Relaxed structures: La2Y2Lu2O9

In La2Y2Lu2O9, one Y atom in 6 was replaced by Sc, Zr or Hf. All runs used one cell of 45 atoms, in which the atoms and the lattice relaxed.

La2Y2Lu2O9 (P-3m1), relaxed in HSE06:
{"group": "P-3m1", "cell": {"a": 3.72, "c": 17.751}, "sites": [["La", "2d", "1/3", "2/3", 0.7464], ["Lu", "2d", "1/3", "2/3", 0.4223], ["O", "1a", 0, 0, 0], ["O", "2c", 0, 0, 0.3425], ["O", "2d", "1/3", "2/3", 0.2111], ["O", "2d", "1/3", "2/3", 0.5473], ["O", "2d", "1/3", "2/3", 0.8872], ["Y", "2d", "1/3", "2/3", 0.0804]]}

La2Y2Lu2O9 (P-3m1), relaxed in PBEsol:
{"group": "P-3m1", "cell": {"a": 3.707, "c": 17.519}, "sites": [["La", "2d", "1/3", "2/3", 0.2546], ["Lu", "2d", "1/3", "2/3", 0.5778], ["O", "1a", 0, 0, 0], ["O", "2c", 0, 0, 0.3431], ["O", "2d", "1/3", "2/3", 0.1133], ["O", "2d", "1/3", "2/3", 0.4523], ["O", "2d", "1/3", "2/3", 0.7887], ["Y", "2d", "1/3", "2/3", 0.9197]]}

La2Y2Lu2O9 (P-3m1), relaxed in r2SCAN:
{"group": "P-3m1", "cell": {"a": 3.725, "c": 17.73}, "sites": [["La", "2d", "1/3", "2/3", 0.7452], ["Lu", "2d", "1/3", "2/3", 0.4228], ["O", "1a", 0, 0, 0], ["O", "2c", 0, 0, 0.3439], ["O", "2d", "1/3", "2/3", 0.2116], ["O", "2d", "1/3", "2/3", 0.5473], ["O", "2d", "1/3", "2/3", 0.8868], ["Y", "2d", "1/3", "2/3", 0.0805]]}

La2Y2Lu2O9 (P-3m1), relaxed in r2SCAN+D3(BJ)-ATM:
{"group": "P-3m1", "cell": {"a": 3.719, "c": 17.657}, "sites": [["La", "2d", "1/3", "2/3", 0.7451], ["Lu", "2d", "1/3", "2/3", 0.4226], ["O", "1a", 0, 0, 0], ["O", "2c", 0, 0, 0.3439], ["O", "2d", "1/3", "2/3", 0.2115], ["O", "2d", "1/3", "2/3", 0.5474], ["O", "2d", "1/3", "2/3", 0.8869], ["Y", "2d", "1/3", "2/3", 0.0803]]}

Sc substituting for Y in La2Y2Lu2O9 (P-3m1), 1 in 6, relaxed in HSE06:
{"group": "P31m", "cell": {"a": 6.432, "c": 17.769}, "sites": [["La", "1a", 0, 0, 0.7469], ["La", "2b", "1/3", "2/3", 0.7468], ["La", "3c", 0, 0.3358, 0.2535], ["Lu", "1a", 0, 0, 0.4221], ["Lu", "2b", "1/3", "2/3", 0.4223], ["Lu", "3c", 0, 0.333, 0.5778], ["O", "1a", 0, 0, 0.2139], ["O", "1a", 0, 0, 0.5463], ["O", "1a", 0, 0, 0.8931], ["O", "2b", "1/3", "2/3", 0.2083], ["O", "2b", "1/3", "2/3", 0.5465], ["O", "2b", "1/3", "2/3", 0.8843], ["O", "3c", 0, 0.31, 0.1126], ["O", "3c", 0, 0.3312, 0.7886], ["O", "3c", 0, 0.3329, 0.4519], ["O", "3c", 0, 0.6309, 0.0008], ["O", "3c", 0, 0.6647, 0.3411], ["O", "3c", 0, 0.6673, 0.6564], ["Sc", "1a", 0, 0, 0.0961], ["Y", "2b", "1/3", "2/3", 0.0777], ["Y", "3c", 0, 0.337, 0.9206]]}

Sc substituting for Y in La2Y2Lu2O9 (P-3m1), 1 in 6, relaxed in PBEsol:
{"group": "P31m", "cell": {"a": 6.405, "c": 17.52}, "sites": [["La", "1a", 0, 0, 0.7465], ["La", "2b", "1/3", "2/3", 0.7463], ["La", "3c", 0, 0.3348, 0.2541], ["Lu", "1a", 0, 0, 0.4219], ["Lu", "2b", "1/3", "2/3", 0.4221], ["Lu", "3c", 0, 0.3331, 0.578], ["O", "1a", 0, 0, 0.2127], ["O", "1a", 0, 0, 0.5467], ["O", "1a", 0, 0, 0.8909], ["O", "2b", "1/3", "2/3", 0.2084], ["O", "2b", "1/3", "2/3", 0.5469], ["O", "2b", "1/3", "2/3", 0.8853], ["O", "3c", 0, 0.3121, 0.1122], ["O", "3c", 0, 0.332, 0.7891], ["O", "3c", 0, 0.3331, 0.4515], ["O", "3c", 0, 0.6404, 0.0009], ["O", "3c", 0, 0.6657, 0.3414], ["O", "3c", 0, 0.6673, 0.6562], ["Sc", "1a", 0, 0, 0.0931], ["Y", "2b", "1/3", "2/3", 0.078], ["Y", "3c", 0, 0.3352, 0.9213]]}

Sc substituting for Y in La2Y2Lu2O9 (P-3m1), 1 in 6, relaxed in r2SCAN:
{"group": "P31m", "cell": {"a": 6.436, "c": 17.733}, "sites": [["La", "1a", 0, 0, 0.254], ["La", "2b", "1/3", "2/3", 0.2539], ["La", "3c", 0, 0.6649, 0.7456], ["Lu", "1a", 0, 0, 0.5775], ["Lu", "2b", "1/3", "2/3", 0.5774], ["Lu", "3c", 0, 0.6668, 0.4226], ["O", "1a", 0, 0, 0.1084], ["O", "1a", 0, 0, 0.4536], ["O", "1a", 0, 0, 0.7867], ["O", "2b", "1/3", "2/3", 0.1151], ["O", "2b", "1/3", "2/3", 0.4535], ["O", "2b", "1/3", "2/3", 0.7914], ["O", "3c", 0, 0.3329, 0.3447], ["O", "3c", 0, 0.3347, 0.6577], ["O", "3c", 0, 0.3624, 0.9992], ["O", "3c", 0, 0.667, 0.5481], ["O", "3c", 0, 0.6685, 0.2113], ["O", "3c", 0, 0.6888, 0.8876], ["Sc", "1a", 0, 0, 0.9058], ["Y", "2b", "1/3", "2/3", 0.922], ["Y", "3c", 0, 0.6644, 0.0789]]}

Sc substituting for Y in La2Y2Lu2O9 (P-3m1), 1 in 6, relaxed in r2SCAN+D3(BJ)-ATM:
{"group": "P31m", "cell": {"a": 6.425, "c": 17.652}, "sites": [["La", "1a", 0, 0, 0.746], ["La", "2b", "1/3", "2/3", 0.7462], ["La", "3c", 0, 0.3347, 0.2543], ["Lu", "1a", 0, 0, 0.4223], ["Lu", "2b", "1/3", "2/3", 0.4224], ["Lu", "3c", 0, 0.3332, 0.5776], ["O", "1a", 0, 0, 0.2126], ["O", "1a", 0, 0, 0.5465], ["O", "1a", 0, 0, 0.8911], ["O", "2b", "1/3", "2/3", 0.2085], ["O", "2b", "1/3", "2/3", 0.5466], ["O", "2b", "1/3", "2/3", 0.8856], ["O", "3c", 0, 0.3119, 0.112], ["O", "3c", 0, 0.3317, 0.789], ["O", "3c", 0, 0.3331, 0.4518], ["O", "3c", 0, 0.6418, 0.0009], ["O", "3c", 0, 0.6656, 0.3422], ["O", "3c", 0, 0.667, 0.6554], ["Sc", "1a", 0, 0, 0.0928], ["Y", "2b", "1/3", "2/3", 0.078], ["Y", "3c", 0, 0.3348, 0.9215]]}

Zr substituting for Y in La2Y2Lu2O9 (P-3m1), 1 in 6, spin-polarized, relaxed in HSE06:
{"group": "P31m", "cell": {"a": 6.436, "c": 17.751}, "sites": [["La", "1a", 0, 0, 0.7436], ["La", "2b", "1/3", "2/3", 0.7466], ["La", "3c", 0, 0.3236, 0.2549], ["Lu", "1a", 0, 0, 0.4233], ["Lu", "2b", "1/3", "2/3", 0.4192], ["Lu", "3c", 0, 0.3359, 0.5771], ["O", "1a", 0, 0, 0.1923], ["O", "1a", 0, 0, 0.5543], ["O", "1a", 0, 0, 0.8793], ["O", "2b", "1/3", "2/3", 0.2084], ["O", "2b", "1/3", "2/3", 0.5469], ["O", "2b", "1/3", "2/3", 0.8992], ["O", "3c", 0, 0.3247, 0.4534], ["O", "3c", 0, 0.3306, 0.1065], ["O", "3c", 0, 0.3357, 0.7909], ["O", "3c", 0, 0.6257, 0.3419], ["O", "3c", 0, 0.6587, 0.6605], ["O", "3c", 0, 0.7165, 0.0031], ["Y", "2b", "1/3", "2/3", 0.0819], ["Y", "3c", 0, 0.3198, 0.9205], ["Zr", "1a", 0, 0, 0.0769]]}

Zr substituting for Y in La2Y2Lu2O9 (P-3m1), 1 in 6, spin-polarized, relaxed in PBEsol:
{"group": "P31m", "cell": {"a": 6.405, "c": 17.537}, "sites": [["La", "1a", 0, 0, 0.2574], ["La", "2b", "1/3", "2/3", 0.254], ["La", "3c", 0, 0.6752, 0.7441], ["Lu", "1a", 0, 0, 0.5769], ["Lu", "2b", "1/3", "2/3", 0.58], ["Lu", "3c", 0, 0.6643, 0.4225], ["O", "1a", 0, 0, 0.1195], ["O", "1a", 0, 0, 0.4461], ["O", "1a", 0, 0, 0.8055], ["O", "2b", "1/3", "2/3", 0.1039], ["O", "2b", "1/3", "2/3", 0.4527], ["O", "2b", "1/3", "2/3", 0.7916], ["O", "3c", 0, 0.2933, 0.9969], ["O", "3c", 0, 0.3405, 0.3404], ["O", "3c", 0, 0.3671, 0.6573], ["O", "3c", 0, 0.6656, 0.2094], ["O", "3c", 0, 0.6725, 0.8929], ["O", "3c", 0, 0.6741, 0.547], ["Y", "2b", "1/3", "2/3", 0.9191], ["Y", "3c", 0, 0.6778, 0.0796], ["Zr", "1a", 0, 0, 0.9217]]}

Zr substituting for Y in La2Y2Lu2O9 (P-3m1), 1 in 6, spin-polarized, relaxed in r2SCAN:
{"group": "P31m", "cell": {"a": 6.438, "c": 17.736}, "sites": [["La", "1a", 0, 0, 0.7427], ["La", "2b", "1/3", "2/3", 0.7456], ["La", "3c", 0, 0.3235, 0.2563], ["Lu", "1a", 0, 0, 0.4234], ["Lu", "2b", "1/3", "2/3", 0.4202], ["Lu", "3c", 0, 0.3354, 0.5768], ["O", "1a", 0, 0, 0.1934], ["O", "1a", 0, 0, 0.5538], ["O", "1a", 0, 0, 0.8802], ["O", "2b", "1/3", "2/3", 0.2088], ["O", "2b", "1/3", "2/3", 0.5468], ["O", "2b", "1/3", "2/3", 0.897], ["O", "3c", 0, 0.325, 0.4534], ["O", "3c", 0, 0.328, 0.1069], ["O", "3c", 0, 0.3351, 0.7904], ["O", "3c", 0, 0.6292, 0.3436], ["O", "3c", 0, 0.6594, 0.6588], ["O", "3c", 0, 0.7089, 0.0031], ["Y", "2b", "1/3", "2/3", 0.0814], ["Y", "3c", 0, 0.3218, 0.9205], ["Zr", "1a", 0, 0, 0.0781]]}

Zr substituting for Y in La2Y2Lu2O9 (P-3m1), 1 in 6, spin-polarized, relaxed in r2SCAN+D3(BJ)-ATM:
{"group": "P31m", "cell": {"a": 6.425, "c": 17.675}, "sites": [["La", "1a", 0, 0, 0.2573], ["La", "2b", "1/3", "2/3", 0.2544], ["La", "3c", 0, 0.6767, 0.7435], ["Lu", "1a", 0, 0, 0.5768], ["Lu", "2b", "1/3", "2/3", 0.5796], ["Lu", "3c", 0, 0.6648, 0.4229], ["O", "1a", 0, 0, 0.1192], ["O", "1a", 0, 0, 0.4463], ["O", "1a", 0, 0, 0.8064], ["O", "2b", "1/3", "2/3", 0.1036], ["O", "2b", "1/3", "2/3", 0.453], ["O", "2b", "1/3", "2/3", 0.7914], ["O", "3c", 0, 0.2942, 0.997], ["O", "3c", 0, 0.3402, 0.3412], ["O", "3c", 0, 0.3696, 0.6564], ["O", "3c", 0, 0.6652, 0.2095], ["O", "3c", 0, 0.673, 0.8933], ["O", "3c", 0, 0.6747, 0.5467], ["Y", "2b", "1/3", "2/3", 0.919], ["Y", "3c", 0, 0.6773, 0.0794], ["Zr", "1a", 0, 0, 0.9217]]}

Hf substituting for Y in La2Y2Lu2O9 (P-3m1), 1 in 6, spin-polarized, relaxed in HSE06:
{"group": "P31m", "cell": {"a": 6.437, "c": 17.746}, "sites": [["Hf", "1a", 0, 0, 0.9233], ["La", "1a", 0, 0, 0.2564], ["La", "2b", "1/3", "2/3", 0.2536], ["La", "3c", 0, 0.6768, 0.7453], ["Lu", "1a", 0, 0, 0.5768], ["Lu", "2b", "1/3", "2/3", 0.5808], ["Lu", "3c", 0, 0.6641, 0.423], ["O", "1a", 0, 0, 0.1212], ["O", "1a", 0, 0, 0.4458], ["O", "1a", 0, 0, 0.8081], ["O", "2b", "1/3", "2/3", 0.0998], ["O", "2b", "1/3", "2/3", 0.4532], ["O", "2b", "1/3", "2/3", 0.7916], ["O", "3c", 0, 0.2804, 0.9967], ["O", "3c", 0, 0.3412, 0.3395], ["O", "3c", 0, 0.3738, 0.6582], ["O", "3c", 0, 0.6639, 0.2091], ["O", "3c", 0, 0.6696, 0.8937], ["O", "3c", 0, 0.6751, 0.5467], ["Y", "2b", "1/3", "2/3", 0.918], ["Y", "3c", 0, 0.681, 0.0793]]}

Hf substituting for Y in La2Y2Lu2O9 (P-3m1), 1 in 6, spin-polarized, relaxed in r2SCAN:
{"group": "P31m", "cell": {"a": 6.437, "c": 17.729}, "sites": [["Hf", "1a", 0, 0, 0.9226], ["La", "1a", 0, 0, 0.2574], ["La", "2b", "1/3", "2/3", 0.2546], ["La", "3c", 0, 0.6772, 0.744], ["Lu", "1a", 0, 0, 0.5767], ["Lu", "2b", "1/3", "2/3", 0.58], ["Lu", "3c", 0, 0.6646, 0.4234], ["O", "1a", 0, 0, 0.1208], ["O", "1a", 0, 0, 0.4463], ["O", "1a", 0, 0, 0.8074], ["O", "2b", "1/3", "2/3", 0.1012], ["O", "2b", "1/3", "2/3", 0.4532], ["O", "2b", "1/3", "2/3", 0.7913], ["O", "3c", 0, 0.2849, 0.9966], ["O", "3c", 0, 0.3404, 0.3411], ["O", "3c", 0, 0.3711, 0.6566], ["O", "3c", 0, 0.6641, 0.2095], ["O", "3c", 0, 0.6722, 0.8935], ["O", "3c", 0, 0.6751, 0.5467], ["Y", "2b", "1/3", "2/3", 0.9184], ["Y", "3c", 0, 0.6797, 0.0792]]}

Hf substituting for Y in La2Y2Lu2O9 (P-3m1), 1 in 6, spin-polarized, relaxed in r2SCAN+D3(BJ)-ATM:
{"group": "P31m", "cell": {"a": 6.425, "c": 17.667}, "sites": [["Hf", "1a", 0, 0, 0.9224], ["La", "1a", 0, 0, 0.2575], ["La", "2b", "1/3", "2/3", 0.2545], ["La", "3c", 0, 0.6773, 0.7439], ["Lu", "1a", 0, 0, 0.577], ["Lu", "2b", "1/3", "2/3", 0.5799], ["Lu", "3c", 0, 0.6647, 0.4231], ["O", "1a", 0, 0, 0.1203], ["O", "1a", 0, 0, 0.4463], ["O", "1a", 0, 0, 0.8073], ["O", "2b", "1/3", "2/3", 0.1018], ["O", "2b", "1/3", "2/3", 0.453], ["O", "2b", "1/3", "2/3", 0.7914], ["O", "3c", 0, 0.2874, 0.9966], ["O", "3c", 0, 0.3402, 0.3412], ["O", "3c", 0, 0.3696, 0.6565], ["O", "3c", 0, 0.6644, 0.2094], ["O", "3c", 0, 0.6729, 0.8936], ["O", "3c", 0, 0.6747, 0.5468], ["Y", "2b", "1/3", "2/3", 0.9188], ["Y", "3c", 0, 0.679, 0.0791]]}
